Mo3CoNi2Si3 (Imm2)

The starting structure is that of NiSi2 (Fm-3m), with 1/2 of the Si replaced by Mo and 1/3 of the Ni replaced by Co in one ordered arrangement.

r2SCAN: meta-GGA DFT (our DFT code), gave the structure
HSE06: hybrid DFT (our DFT code), at the r2SCAN geometry
PBEsol: plane-wave DFT (our DFT code), relaxed for itself

Computing times, on virtual CPUs of a shared AMD EPYC server
Method | k-points | One run
r2SCAN (our DFT code) | 8×8×8 | 2.6 min on 1 CPU
r2SCAN (VASP) | 8×8×8 | not given
PBEsol (our DFT code) | 8×8×8 | 89 s on 1 CPU
r2SCAN+rVV10 (our DFT code) | 8×8×8 | 76 s on 1 CPU
HSE06 (our DFT code) | 8×8×8 | 1.8 min on 8 CPUs
HSE12 (our DFT code) | 8×8×8 | 2.1 min on 8 CPUs
One run is the wall time to compute the 9-atom cell from scratch, at fixed geometry with those k-points, plus any analysis of its bands, orbitals and charges, which differs between methods.

The properties listed below are for a state with no moment on Co or Ni. HSE06 tends to make a metal's bands too wide and its moments too large, so a GGA is often nearer to measurement. The density of states is a broadened average over interpolated bands, and can be 20% or more from the value at the Fermi level itself.

data_Mo3CoNi2Si3
_symmetry_space_group_name_H-M 'Imm2'
_symmetry_Int_Tables_number 44
_cell_length_a 3.707
_cell_length_b 4.054
_cell_length_c 17.076
_cell_angle_alpha 90
_cell_angle_beta 90
_cell_angle_gamma 90
loop_
_atom_site_label
_atom_site_fract_x
_atom_site_fract_y
_atom_site_fract_z
Si1 0 0.5 0.2511
Si2 0 0.5 0.0787
Si3 0.5 0 0.4208
Co1 0 0 0.9985
Ni1 0 0 0.3366
Ni2 0 0 0.6653
Mo1 0 0.5 0.4112
Mo2 0.5 0 0.2461
Mo3 0.5 0 0.0917

Property | Method and value
Formation energy (eV/atom) | r2SCAN gives 0.043, PBEsol gives −0.025
Volume per atom (Å³) | r2SCAN gives 14.26, PBEsol gives 14.09
Bulk modulus (GPa) | PBEsol gives 205
Density of states at E_F (states/eV per atom) | r2SCAN gives 0.80, HSE06 gives 0.44, PBEsol gives 0.86
Shear modulus (GPa) | PBEsol gives 59
Debye temperature from elasticity (K) | PBEsol gives 398

It has no band gap in r2SCAN. It has none in HSE06 or HSE12 either. The machine-learned potential MACE-MPA-0 has no result, as it relaxes the parent to another structure.

At 0 K, PBEsol finds no imaginary vibration at the zone centre. In r2SCAN it is unstable against its elements.